Relaxed structures: SnC

A uniaxial stress strained SnC along [11-20]. Positive strain is tensile. The atoms and the rest of the lattice relaxed, so that the only stress is the imposed one.

SnC (P63mc), relaxed in r2SCAN (VASP):
{"group": "P6_3mc", "cell": {"a": 3.569, "c": 11.67}, "sites": [["C", "2a", 0, 0, 0.0004], ["C", "2b", "1/3", "2/3", 0.25], ["Sn", "2a", 0, 0, 0.1878], ["Sn", "2b", "1/3", "2/3", 0.4378]]}

SnC (P63mc), relaxed in LDA (VASP):
{"group": "P6_3mc", "cell": {"a": 3.549, "c": 11.604}, "sites": [["C", "2a", 0, 0, 0.0004], ["C", "2b", "1/3", "2/3", 0.25], ["Sn", "2a", 0, 0, 0.1878], ["Sn", "2b", "1/3", "2/3", 0.4378]]}

SnC (P63mc), relaxed in optB88-vdW (CP2K):
{"group": "P6_3mc", "cell": {"a": 3.619, "c": 11.847}, "sites": [["C", "2a", 0, 0, 0.0005], ["C", "2b", "1/3", "2/3", 0.2499], ["Sn", "2a", 0, 0, 0.1877], ["Sn", "2b", "1/3", "2/3", 0.4378]]}

SnC (P63mc), -1.6% uniaxial strain along [11-20], relaxed in r2SCAN (VASP):
{"group": "Cmc2_1", "cell": {"a": 3.512, "b": 6.209, "c": 11.692}, "sites": [["C", "4a", 0, 0.0001, 0.4993], ["C", "4a", 0, 0.3298, 0.2498], ["Sn", "4a", 0, 0.0012, 0.8125], ["Sn", "4a", 0, 0.3309, 0.0625]]}

SnC (P63mc), -1.6% uniaxial strain along [11-20], relaxed in PBEsol (GPAW):
{"group": "Cmc2_1", "cell": {"a": 3.495, "b": 6.18, "c": 11.637}, "sites": [["C", "4a", 0, 0.0001, 0.4993], ["C", "4a", 0, 0.3297, 0.2497], ["Sn", "4a", 0, 0.0012, 0.8125], ["Sn", "4a", 0, 0.3308, 0.0625]]}

SnC (P63mc), -1.6% uniaxial strain along [11-20], relaxed in LDA (VASP):
{"group": "Cmc2_1", "cell": {"a": 3.492, "b": 6.177, "c": 11.63}, "sites": [["C", "4a", 0, 0.0001, 0.4993], ["C", "4a", 0, 0.3296, 0.2497], ["Sn", "4a", 0, 0.0012, 0.8125], ["Sn", "4a", 0, 0.3308, 0.0625]]}

SnC (P63mc), -1.6% uniaxial strain along [11-20], relaxed in optB88-vdW (CP2K):
{"group": "Cmc2_1", "cell": {"a": 3.561, "b": 6.293, "c": 11.865}, "sites": [["C", "4a", 0, 0.0003, 0.4993], ["C", "4a", 0, 0.3299, 0.2498], ["Sn", "4a", 0, 0.0014, 0.8125], ["Sn", "4a", 0, 0.3311, 0.0624]]}

SnC (P63mc), -0.8% uniaxial strain along [11-20], relaxed in r2SCAN (VASP):
{"group": "Cmc2_1", "cell": {"a": 3.54, "b": 6.195, "c": 11.681}, "sites": [["C", "4a", 0, 0.0001, 0.4995], ["C", "4a", 0, 0.3315, 0.2499], ["Sn", "4a", 0, 0.0006, 0.8123], ["Sn", "4a", 0, 0.3321, 0.0623]]}

SnC (P63mc), -0.8% uniaxial strain along [11-20], relaxed in PBEsol (GPAW):
{"group": "Cmc2_1", "cell": {"a": 3.523, "b": 6.166, "c": 11.625}, "sites": [["C", "4a", 0, 0.0001, 0.4995], ["C", "4a", 0, 0.3315, 0.2499], ["Sn", "4a", 0, 0.0006, 0.8123], ["Sn", "4a", 0, 0.3321, 0.0623]]}

SnC (P63mc), -0.8% uniaxial strain along [11-20], relaxed in LDA (VASP):
{"group": "Cmc2_1", "cell": {"a": 3.521, "b": 6.162, "c": 11.617}, "sites": [["C", "4a", 0, 0.0001, 0.4995], ["C", "4a", 0, 0.3314, 0.2499], ["Sn", "4a", 0, 0.0006, 0.8123], ["Sn", "4a", 0, 0.332, 0.0623]]}

SnC (P63mc), -0.8% uniaxial strain along [11-20], relaxed in optB88-vdW (CP2K):
{"group": "Cmc2_1", "cell": {"a": 3.59, "b": 6.28, "c": 11.856}, "sites": [["C", "4a", 0, 0.0001, 0.4994], ["C", "4a", 0, 0.3314, 0.25], ["Sn", "4a", 0, 0.0009, 0.8124], ["Sn", "4a", 0, 0.3322, 0.0623]]}

SnC (P63mc), +0.8% uniaxial strain along [11-20], relaxed in r2SCAN (VASP):
{"group": "Cmc2_1", "cell": {"a": 3.597, "b": 6.167, "c": 11.658}, "sites": [["C", "4a", 0, 0.0001, 0.4997], ["C", "4a", 0, 0.3352, 0.7502], ["Sn", "4a", 0, 0.0007, 0.812], ["Sn", "4a", 0, 0.3346, 0.5621]]}

SnC (P63mc), +0.8% uniaxial strain along [11-20], relaxed in PBEsol (GPAW):
{"group": "Cmc2_1", "cell": {"a": 3.58, "b": 6.136, "c": 11.601}, "sites": [["C", "4a", 0, 0.0001, 0.4997], ["C", "4a", 0, 0.3352, 0.7502], ["Sn", "4a", 0, 0.0007, 0.812], ["Sn", "4a", 0, 0.3346, 0.5621]]}

SnC (P63mc), +0.8% uniaxial strain along [11-20], relaxed in LDA (VASP):
{"group": "Cmc2_1", "cell": {"a": 3.578, "b": 6.132, "c": 11.59}, "sites": [["C", "4a", 0, 0.0001, 0.4998], ["C", "4a", 0, 0.3352, 0.7502], ["Sn", "4a", 0, 0.0007, 0.812], ["Sn", "4a", 0, 0.3347, 0.562]]}

SnC (P63mc), +0.8% uniaxial strain along [11-20], relaxed in optB88-vdW (CP2K):
{"group": "Cmc2_1", "cell": {"a": 3.648, "b": 6.256, "c": 11.838}, "sites": [["C", "4a", 0, 0.0002, 0.4996], ["C", "4a", 0, 0.3352, 0.7502], ["Sn", "4a", 0, 0.0008, 0.8122], ["Sn", "4a", 0, 0.3345, 0.5621]]}

SnC (P63mc), +1.6% uniaxial strain along [11-20], relaxed in r2SCAN (VASP):
{"group": "Cmc2_1", "cell": {"a": 3.626, "b": 6.153, "c": 11.646}, "sites": [["C", "4a", 0, 0.0002, 0.4999], ["C", "4a", 0, 0.337, 0.7503], ["Sn", "4a", 0, 0.0014, 0.8119], ["Sn", "4a", 0, 0.3358, 0.5619]]}

SnC (P63mc), +1.6% uniaxial strain along [11-20], relaxed in PBEsol (GPAW):
{"group": "Cmc2_1", "cell": {"a": 3.608, "b": 6.122, "c": 11.589}, "sites": [["C", "4a", 0, 0.0002, 0.4999], ["C", "4a", 0, 0.3371, 0.7503], ["Sn", "4a", 0, 0.0014, 0.8119], ["Sn", "4a", 0, 0.3359, 0.5619]]}

SnC (P63mc), +1.6% uniaxial strain along [11-20], relaxed in LDA (VASP):
{"group": "Cmc2_1", "cell": {"a": 3.606, "b": 6.116, "c": 11.577}, "sites": [["C", "4a", 0, 0.0002, 0.4999], ["C", "4a", 0, 0.3372, 0.7503], ["Sn", "4a", 0, 0.0014, 0.8119], ["Sn", "4a", 0, 0.336, 0.5619]]}

SnC (P63mc), +1.6% uniaxial strain along [11-20], relaxed in optB88-vdW (CP2K):
{"group": "Cmc2_1", "cell": {"a": 3.677, "b": 6.243, "c": 11.829}, "sites": [["C", "4a", 0, 0.0005, 0.4996], ["C", "4a", 0, 0.3367, 0.7503], ["Sn", "4a", 0, 0.0014, 0.8121], ["Sn", "4a", 0, 0.3356, 0.562]]}

SnC (P63mc), +1.6% uniaxial strain along [11-20], other dimensions held, relaxed in r2SCAN (VASP):
{"group": "Cmc2_1", "cell": {"a": 3.626, "b": 6.181, "c": 11.67}, "sites": [["C", "4a", 0, 0.0002, 0.4999], ["C", "4a", 0, 0.3361, 0.7503], ["Sn", "4a", 0, 0.001, 0.8119], ["Sn", "4a", 0, 0.3352, 0.5619]]}

SnC (P63mc), +1.6% uniaxial strain along [11-20], other dimensions held, relaxed in PBEsol (GPAW):
{"group": "Cmc2_1", "cell": {"a": 3.608, "b": 6.151, "c": 11.613}, "sites": [["C", "4a", 0, 0.0001, 0.4999], ["C", "4a", 0, 0.3362, 0.7503], ["Sn", "4a", 0, 0.001, 0.8119], ["Sn", "4a", 0, 0.3353, 0.5619]]}

SnC (P63mc), +1.6% uniaxial strain along [11-20], other dimensions held, relaxed in LDA (VASP):
{"group": "Cmc2_1", "cell": {"a": 3.606, "b": 6.147, "c": 11.604}, "sites": [["C", "4a", 0, 0.0002, 0.4999], ["C", "4a", 0, 0.3362, 0.7503], ["Sn", "4a", 0, 0.001, 0.8119], ["Sn", "4a", 0, 0.3353, 0.5619]]}

SnC (P63mc), +1.6% uniaxial strain along [11-20], other dimensions held, relaxed in optB88-vdW (CP2K):
{"group": "Cmc2_1", "cell": {"a": 3.677, "b": 6.268, "c": 11.846}, "sites": [["C", "4a", 0, 0.0004, 0.4997], ["C", "4a", 0, 0.336, 0.7503], ["Sn", "4a", 0, 0.0012, 0.8121], ["Sn", "4a", 0, 0.3352, 0.562]]}
